Relaxed structures: CuPt3

Shear strain was applied to CuPt3 between [110] and [001]. The strain is the decrease of the right angle between them, in hundredths of a radian. Only the atoms relaxed in the strained cells.

CuPt3 (Pm-3m), +1.2% shear strain between [110] and [001], relaxed in PBE (VASP):
{"group": "C2/m", "cell": {"a": 5.507, "b": 5.507, "c": 3.894, "beta": 90.69}, "sites": [["Cu", "2b", 0, 0.5, 0], ["Pt", "2a", 0, 0, 0], ["Pt", "4f", 0.25, 0.25, 0.5]]}

CuPt3 (Pm-3m), +2.4% shear strain between [110] and [001], relaxed in PBE (VASP):
{"group": "C2/m", "cell": {"a": 5.508, "b": 5.507, "c": 3.895, "beta": 91.38}, "sites": [["Cu", "2b", 0, 0.5, 0], ["Pt", "2a", 0, 0, 0], ["Pt", "4f", 0.25, 0.25, 0.5]]}

CuPt3 (Pm-3m), +3.6% shear strain between [110] and [001], relaxed in PBE (VASP):
{"group": "C2/m", "cell": {"a": 5.508, "b": 5.507, "c": 3.895, "beta": 92.06}, "sites": [["Cu", "2b", 0, 0.5, 0], ["Pt", "2a", 0, 0, 0], ["Pt", "4f", 0.25, 0.25, 0.5]]}
